Relaxed structures: LaAuSTe

In LaAuSTe, one S atom in 8 was replaced by As, Br or I. All runs used one cell of 32 atoms, in which the atoms and the lattice relaxed.

As substituting for S in LaAuSTe (Pbcm), 1 in 8, relaxed in r2SCAN:
32
Lattice="6.5804 7.8045 0.2547 6.5838 -7.8045 0.1397 -6.3408 -0.0595 -8.2503" pbc="T T T"
Au 3.299 -2.046 -7.955
S 0.76 5.8 -7.968
La -0.795 -3.757 -6.148
Te -2.221 -0.685 -6.113
La -0.785 4.056 -6.054
Te 2.606 -4.588 -5.996
La 1.163 0.186 -6.032
Te 4.372 -0.717 -5.908
Te 2.6 3.224 -5.945
La 7.741 0.174 -5.821
Au 3.721 -5.877 -3.952
As 0.529 -1.981 -4.029
Au 3.019 -1.981 -3.954
S -0.353 1.953 -4.02
Au 3.72 1.916 -3.914
Au 3.1 5.824 -3.894
S 7.186 -1.981 -3.829
S 6.229 1.89 -3.835
La -0.919 -0.205 -1.992
Te 4.252 -3.245 -1.922
Te 2.484 0.626 -1.94
Te 4.239 4.527 -1.858
La 7.621 -4.135 -1.808
La 5.677 -0.213 -1.831
Te 9.062 0.619 -1.738
La 7.623 3.657 -1.736
S 6.089 -5.853 0.139
Au 3.059 -1.916 0.056
Au 3.51 1.951 0.12
S 7.104 -1.958 0.172
S 6.068 1.951 0.196
Au 10.096 1.951 0.317

As substituting for S in LaAuSTe (Pbcm), 1 in 8, relaxed in PBEsol:
32
Lattice="6.4842 7.6915 0.2359 6.4866 -7.6915 0.1527 -6.2517 -0.044 -7.995" pbc="T T T"
Au 3.263 -2.011 -7.7
S 0.759 5.728 -7.73
La -0.834 -3.661 -5.958
Te -2.133 -0.553 -5.92
La -0.819 4.042 -5.867
Te 2.503 -4.396 -5.794
La 1.186 0.231 -5.842
Te 2.5 3.295 -5.771
Te 4.359 -0.581 -5.73
La 7.666 0.215 -5.627
As 0.555 -1.945 -3.898
S -0.382 1.921 -3.898
Au 3.613 -5.791 -3.818
Au 3.055 -1.945 -3.823
Au 3.612 1.902 -3.794
Au 3.105 5.747 -3.78
S 7.106 -1.945 -3.701
S 6.104 1.88 -3.717
La -0.955 -0.229 -1.924
Te 2.386 0.506 -1.888
Te 4.243 -3.309 -1.841
La 5.55 -0.24 -1.778
Te 4.235 4.355 -1.804
La 7.549 -4.105 -1.746
Te 8.868 0.507 -1.675
La 7.553 3.571 -1.683
S 5.987 -5.769 0.148
Au 3.03 -1.879 0.06
Au 3.433 1.923 0.113
S 7.014 -1.926 0.176
S 5.954 1.923 0.189
Au 9.946 1.923 0.308

As substituting for S in LaAuSTe (Pbcm), 1 in 8, relaxed in r2SCAN+D3(BJ):
32
Lattice="6.5357 7.7589 0.2516 6.539 -7.7589 0.1402 -6.299 -0.058 -8.1498" pbc="T T T"
Au 3.314 -2.033 -7.855
S 0.767 5.767 -7.87
La -0.805 -3.713 -6.078
Te -2.185 -0.629 -6.037
La 1.167 0.208 -5.955
La -0.793 4.056 -5.98
Te 2.563 -4.511 -5.922
Te 2.558 3.255 -5.874
Te 4.363 -0.661 -5.832
La 7.7 0.196 -5.745
As 0.541 -1.969 -3.978
S -0.367 1.938 -3.972
Au 3.656 -5.845 -3.904
Au 3.032 -1.969 -3.904
Au 3.655 1.908 -3.866
S 7.151 -1.969 -3.78
S 6.17 1.883 -3.787
Au 3.116 5.79 -3.845
La -0.928 -0.225 -1.963
Te 4.245 -3.276 -1.899
Te 2.443 0.573 -1.917
La 7.581 -4.134 -1.786
La 5.626 -0.235 -1.808
Te 4.232 4.45 -1.835
Te 8.977 0.567 -1.714
La 7.584 3.613 -1.716
S 6.036 -5.819 0.139
Au 3.077 -1.905 0.057
Au 3.453 1.94 0.117
S 7.07 -1.945 0.172
S 6.014 1.94 0.194
Au 9.996 1.94 0.313

Br substituting for S in LaAuSTe (Pbcm), 1 in 8, relaxed in r2SCAN:
32
Lattice="6.5511 7.8104 0.1798 6.5501 -7.8104 0.2127 -6.3075 0.0173 -8.3095" pbc="T T T"
S 0.73 5.882 -8.107
Au 3.281 -2.017 -7.996
La -0.827 -3.715 -6.209
Te -2.205 -0.599 -6.153
La 1.109 0.371 -6.218
Te 4.297 -0.498 -6.062
La -0.76 4.16 -6.126
Te 2.566 3.345 -6.022
Te 2.583 -4.467 -5.933
La 7.689 0.241 -5.848
S -0.381 1.944 -4.08
Br 0.648 -1.944 -4.037
Au 3.624 1.99 -3.975
Au 3.206 5.866 -3.977
Au 3.622 -5.878 -3.92
Au 3.85 -1.944 -3.941
S 6.17 1.979 -3.876
S 7.202 -1.944 -3.84
La -0.955 -0.173 -1.957
Te 2.466 0.579 -2.028
La 5.669 -0.237 -1.855
Te 4.224 4.521 -1.915
La 7.568 -4.129 -1.807
Te 4.169 -3.39 -1.797
Te 8.995 0.578 -1.761
La 7.528 3.552 -1.652
Au 3.04 -1.871 0.073
Au 3.194 1.953 0.092
S 6.029 -5.858 0.193
S 7.037 -1.96 0.211
S 5.97 1.953 0.175
Au 9.977 1.953 0.295

Br substituting for S in LaAuSTe (Pbcm), 1 in 8, relaxed in PBEsol:
32
Lattice="6.4525 7.69 0.1706 6.4511 -7.69 0.2161 -6.2153 0.024 -8.0881" pbc="T T T"
S 0.724 -1.901 -7.872
Au 3.223 -1.967 -7.782
La -0.855 -3.635 -6.03
Te -2.129 -0.514 -5.981
La 1.139 0.371 -6.031
La -0.795 4.107 -5.972
Te 4.292 -0.423 -5.899
Te 2.472 3.368 -5.862
Te 2.482 -4.342 -5.796
La 7.607 0.256 -5.69
S -0.395 1.915 -3.972
Br 0.646 -1.91 -3.926
Au 3.548 1.94 -3.875
Au 3.141 5.78 -3.874
Au 3.546 -5.761 -3.803
Au 3.717 -1.91 -3.834
S 6.057 1.954 -3.772
S 7.087 -1.91 -3.733
La -0.978 -0.186 -1.915
Te 2.367 0.521 -1.949
Te 4.205 4.383 -1.87
La 5.538 -0.238 -1.8
La 7.489 -4.076 -1.748
Te 4.167 -3.398 -1.738
Te 8.806 0.501 -1.713
La 7.465 3.498 -1.624
Au 2.987 -1.854 0.077
Au 3.304 1.922 0.093
S 5.936 -5.767 0.195
S 5.872 1.922 0.17
S 6.94 5.77 0.188
Au 9.842 1.922 0.289

Br substituting for S in LaAuSTe (Pbcm), 1 in 8, relaxed in r2SCAN+D3(BJ):
32
Lattice="6.5063 7.7613 0.1754 6.5051 -7.7613 0.2145 -6.2651 0.0206 -8.224" pbc="T T T"
Au 3.286 -1.999 -7.912
La -0.833 -3.672 -6.143
Te -2.171 -0.555 -6.086
La 1.115 0.38 -6.139
La -0.767 4.148 -6.071
Te 4.289 -0.464 -5.995
Te 2.528 3.362 -5.965
Te 2.542 -4.407 -5.88
La 7.646 0.258 -5.785
Br 0.652 -1.93 -3.994
S -0.394 1.933 -4.037
Au 3.554 -5.829 -3.874
Au 3.802 -1.93 -3.899
Au 3.556 1.969 -3.94
Au 3.21 5.831 -3.937
S 7.159 -1.93 -3.799
S 6.112 1.968 -3.838
Te 2.425 0.547 -1.998
La -0.959 -0.188 -1.937
Te 4.215 4.456 -1.899
La 7.527 -4.118 -1.787
Te 4.163 -3.396 -1.779
La 5.618 -0.247 -1.83
Te 8.913 0.54 -1.738
La 7.492 3.521 -1.649
Au 3.047 -1.861 0.076
Au 3.21 1.94 0.091
S 5.986 -5.821 0.194
S 7 -1.947 0.215
S 5.918 1.94 0.172
S 7.001 5.828 0.195
Au 9.897 1.94 0.292

I substituting for S in LaAuSTe (Pbcm), 1 in 8, relaxed in r2SCAN:
32
Lattice="6.5673 7.8438 0.2017 6.5676 -7.8438 0.1919 -6.323 -0.005 -8.355" pbc="T T T"
S 0.728 5.88 -8.113
Au 3.285 -2.064 -8.024
La -0.851 -3.767 -6.321
La 1.115 0.39 -6.326
Te -2.224 -0.64 -6.2
Te 4.308 -0.522 -6.107
La -0.765 4.16 -6.132
Te 2.597 -4.538 -5.979
Te 2.574 3.337 -6.039
La 7.706 0.216 -5.88
I 0.715 -1.963 -4.063
S -0.368 1.953 -4.103
Au 3.673 -5.921 -3.95
Au 3.89 -1.963 -3.967
Au 3.675 1.994 -3.997
Au 3.201 5.88 -3.983
S 7.218 -1.963 -3.868
S 6.199 1.964 -3.885
Te 2.479 0.612 -2.037
La -0.983 -0.16 -1.902
La 5.681 -0.243 -1.883
Te 4.221 4.557 -1.904
La 7.585 -4.143 -1.83
Te 4.179 -3.405 -1.806
Te 9.02 0.58 -1.776
La 7.546 3.527 -1.577
Au 3.044 -1.862 0.046
Au 3.18 1.961 0.097
S 6.04 -5.883 0.177
S 7.053 -1.963 0.183
S 5.949 1.961 0.179
Au 9.966 1.961 0.3

I substituting for S in LaAuSTe (Pbcm), 1 in 8, relaxed in PBEsol:
32
Lattice="6.4644 7.7205 0.1868 6.464 -7.7205 0.2005 -6.2264 0.0072 -8.1306" pbc="T T T"
S 0.722 5.797 -7.91
Au 3.22 -2.016 -7.803
La -0.877 -3.683 -6.132
La 1.147 0.398 -6.138
Te -2.141 -0.549 -6.024
La -0.798 4.106 -5.981
Te 4.302 -0.446 -5.942
Te 2.479 3.368 -5.886
Te 2.494 -4.406 -5.837
La 7.62 0.234 -5.716
S -0.386 1.918 -3.992
I 0.713 -1.927 -3.949
Au 3.744 -1.927 -3.858
Au 3.58 1.938 -3.906
Au 3.142 5.794 -3.883
Au 3.577 -5.791 -3.82
S 7.101 -1.927 -3.758
S 6.078 1.949 -3.785
Te 2.377 0.553 -1.958
La -1.005 -0.17 -1.865
Te 4.204 4.417 -1.862
La 7.502 -4.087 -1.771
La 5.547 -0.239 -1.824
Te 4.176 -3.407 -1.745
Te 8.824 0.499 -1.723
La 7.48 3.47 -1.552
Au 2.985 -1.837 0.048
Au 3.283 1.93 0.097
S 5.951 -5.79 0.183
S 6.95 -1.93 0.192
S 5.848 1.93 0.173
Au 9.847 1.93 0.293

I substituting for S in LaAuSTe (Pbcm), 1 in 8, relaxed in r2SCAN+D3(BJ):
32
Lattice="6.5206 7.7941 0.1938 6.5205 -7.7941 0.197 -6.2786 0.0018 -8.2689" pbc="T T T"
S 0.733 5.85 -8.039
Au 3.282 -2.047 -7.937
La -0.856 -3.722 -6.251
La 1.122 0.403 -6.244
Te -2.188 -0.593 -6.132
La -0.771 4.149 -6.081
Te 4.299 -0.487 -6.04
Te 2.535 3.357 -5.986
Te 2.556 -4.476 -5.923
La 7.661 0.235 -5.812
S -0.383 1.941 -4.061
I 0.716 -1.948 -4.019
Au 3.603 1.974 -3.966
Au 3.601 -5.869 -3.898
Au 3.841 -1.948 -3.925
Au 3.205 5.846 -3.946
S 7.175 -1.948 -3.825
S 6.137 1.958 -3.848
Te 2.439 0.581 -2.007
La -0.987 -0.173 -1.884
La 5.629 -0.25 -1.855
Te 4.211 4.492 -1.889
La 7.541 -4.13 -1.812
Te 4.171 -3.408 -1.787
Te 8.934 0.542 -1.752
La 7.508 3.496 -1.579
Au 3.043 -1.848 0.047
Au 3.19 1.949 0.095
S 5.999 -5.846 0.181
S 7.012 -1.951 0.189
S 5.9 1.949 0.176
Au 9.898 1.949 0.296
